Relaxed structures: BaSr2Ti3O9

In BaSr2Ti3O9, every Ti atom was replaced by Zr, Ru, Sn or Hf. Each began in the structure of BaSr2Ti3O9, and the atoms and the lattice relaxed within its symmetry.

BaSr2Ti3O9 (P4/mmm), relaxed in AM05 (SIESTA):
{"group": "P4/mmm", "cell": {"a": 3.925, "c": 11.774}, "sites": [["Ba", "1b", 0, 0, 0.5], ["O", "1d", 0.5, 0.5, 0.5], ["O", "2f", 0, 0.5, 0], ["O", "2h", 0.5, 0.5, 0.1648], ["O", "4i", 0, 0.5, 0.3269], ["Sr", "2g", 0, 0, 0.1645], ["Ti", "1c", 0.5, 0.5, 0], ["Ti", "2h", 0.5, 0.5, 0.3291]]}

BaSr2Zr3O9 (P4/mmm), unstable to distortion according to a learned potential, relaxed in r2SCAN (VASP):
{"group": "P4/mmm", "cell": {"a": 4.169, "c": 12.507}, "sites": [["Ba", "1b", 0, 0, 0.5], ["O", "1d", 0.5, 0.5, 0.5], ["O", "2f", 0, 0.5, 0], ["O", "2h", 0.5, 0.5, 0.1656], ["O", "4i", 0, 0.5, 0.3284], ["Sr", "2g", 0, 0, 0.1654], ["Zr", "1c", 0.5, 0.5, 0], ["Zr", "2h", 0.5, 0.5, 0.3306]]}

BaSr2Zr3O9 (P4/mmm), unstable to distortion according to a learned potential, relaxed in AM05 (SIESTA):
{"group": "P4/mmm", "cell": {"a": 4.152, "c": 12.46}, "sites": [["Ba", "1b", 0, 0, 0.5], ["O", "1d", 0.5, 0.5, 0.5], ["O", "2f", 0, 0.5, 0], ["O", "2h", 0.5, 0.5, 0.1656], ["O", "4i", 0, 0.5, 0.3282], ["Sr", "2g", 0, 0, 0.1654], ["Zr", "1c", 0.5, 0.5, 0], ["Zr", "2h", 0.5, 0.5, 0.3305]]}

BaSr2Sn3O9 (P4/mmm), unstable to distortion according to a learned potential, relaxed in r2SCAN (VASP):
{"group": "P4/mmm", "cell": {"a": 4.09, "c": 12.268}, "sites": [["Ba", "1b", 0, 0, 0.5], ["O", "1d", 0.5, 0.5, 0.5], ["O", "2f", 0, 0.5, 0], ["O", "2h", 0.5, 0.5, 0.1654], ["O", "4i", 0, 0.5, 0.3281], ["Sn", "1c", 0.5, 0.5, 0], ["Sn", "2h", 0.5, 0.5, 0.3308], ["Sr", "2g", 0, 0, 0.1646]]}

BaSr2Sn3O9 (P4/mmm), unstable to distortion according to a learned potential, relaxed in AM05 (SIESTA):
{"group": "P4/mmm", "cell": {"a": 4.114, "c": 12.34}, "sites": [["Ba", "1b", 0, 0, 0.5], ["O", "1d", 0.5, 0.5, 0.5], ["O", "2f", 0, 0.5, 0], ["O", "2h", 0.5, 0.5, 0.1654], ["O", "4i", 0, 0.5, 0.3277], ["Sn", "1c", 0.5, 0.5, 0], ["Sn", "2h", 0.5, 0.5, 0.331], ["Sr", "2g", 0, 0, 0.1646]]}

BaSr2Hf3O9 (P4/mmm), relaxed in r2SCAN (VASP):
{"group": "P4/mmm", "cell": {"a": 4.125, "c": 12.375}, "sites": [["Ba", "1b", 0, 0, 0.5], ["Hf", "1c", 0.5, 0.5, 0], ["Hf", "2h", 0.5, 0.5, 0.3305], ["O", "1d", 0.5, 0.5, 0.5], ["O", "2f", 0, 0.5, 0], ["O", "2h", 0.5, 0.5, 0.1656], ["O", "4i", 0, 0.5, 0.3284], ["Sr", "2g", 0, 0, 0.1653]]}

BaSr2Hf3O9 (P4/mmm), relaxed in AM05 (SIESTA):
{"group": "P4/mmm", "cell": {"a": 4.121, "c": 12.364}, "sites": [["Ba", "1b", 0, 0, 0.5], ["Hf", "1c", 0.5, 0.5, 0], ["Hf", "2h", 0.5, 0.5, 0.3306], ["O", "1d", 0.5, 0.5, 0.5], ["O", "2f", 0, 0.5, 0], ["O", "2h", 0.5, 0.5, 0.1656], ["O", "4i", 0, 0.5, 0.3284], ["Sr", "2g", 0, 0, 0.1654]]}

BaSr2Zr3O9 (P4/mmm), held on the lattice of BaSr2Ti3O9, relaxed in r2SCAN (VASP):
{"group": "P4/mmm", "cell": {"a": 3.942, "c": 11.825}, "sites": [["Ba", "1b", 0, 0, 0.5], ["O", "1d", 0.5, 0.5, 0.5], ["O", "2f", 0, 0.5, 0], ["O", "2h", 0.5, 0.5, 0.1657], ["O", "4i", 0, 0.5, 0.3264], ["Sr", "2g", 0, 0, 0.1645], ["Zr", "1c", 0.5, 0.5, 0], ["Zr", "2h", 0.5, 0.5, 0.3311]]}

BaSr2Zr3O9 (P4/mmm), held on the lattice of BaSr2Ti3O9, relaxed in AM05 (SIESTA):
{"group": "P4/mmm", "cell": {"a": 3.925, "c": 11.774}, "sites": [["Ba", "1b", 0, 0, 0.5], ["O", "1d", 0.5, 0.5, 0.5], ["O", "2f", 0, 0.5, 0], ["O", "2h", 0.5, 0.5, 0.1657], ["O", "4i", 0, 0.5, 0.3259], ["Sr", "2g", 0, 0, 0.1643], ["Zr", "1c", 0.5, 0.5, 0], ["Zr", "2h", 0.5, 0.5, 0.3313]]}
